Crystal record: YLu2Sc3Pd6 (Immm)

This crystal was built from YScPd2 (Fm-3m) by replacing 66.7% of the Y by Lu in an ordered pattern.

PBEsol: plane-wave DFT, gave the structure
HSE06: hybrid DFT, relaxed for itself
PET-OMAD-S: machine-learned potential, relaxed for itself
r2SCAN: meta-GGA DFT, relaxed for itself

Computing times, on virtual CPUs of a shared AMD EPYC server
Method | k-points | One run
PBEsol | 7×7×7 | 2.3 min on 1 CPU
r2SCAN | 7×7×7 | 79 s on 2 CPUs
HSE06 | 7×7×7 | 2.2 min on 16 CPUs
HSE12s | 7×7×7 | 1.7 min on 16 CPUs
PET-OMAD-S | n/a | under 1 s on 1 CPU
One run is the wall time to compute the 12-atom cell from scratch, at fixed geometry with those k-points, plus any analysis of its bands, orbitals and charges, which differs between methods.

PBEsol: This metal's shear constants change too much with the k-mesh or smearing to give. HSE06 tends to make a metal's bands too wide and its moments too large, so a GGA is often nearer to measurement. The density of states is a broadened average over interpolated bands, and can be 20% or more from the value at the Fermi level itself.

The crystal is orthorhombic, Immm (No. 71), with a = 4.733 Å, b = 6.676 Å, c = 14.201 Å. Its sites are Sc 2d (0, 1/2, 0), 4j (1/2, 0, 0.1675); Lu 4i (0, 0, 1/3); Y 2a (0, 0, 0); Pd 8l (0, 0.253, 0.1689), 4h (0, 0.244, 1/2).

At 0 K, PBEsol finds no imaginary vibration at the zone centre.

Method | Formation energy (eV/atom) | Volume per atom (Å³) | Bulk modulus (GPa) | Density of states within 0.4 eV of E_F (states/eV per atom)
PBEsol | −0.877 | 18.70 | 115 | 0.66
HSE06 | −1.033 | 19.42 | n/a | 0.50
PET-OMAD-S | −0.884 | 18.73 | 105 | n/a
r2SCAN | −0.922 | 19.18 | 112 | 0.60

It has no band gap in PBEsol. It has none in HSE06 or HSE12s either.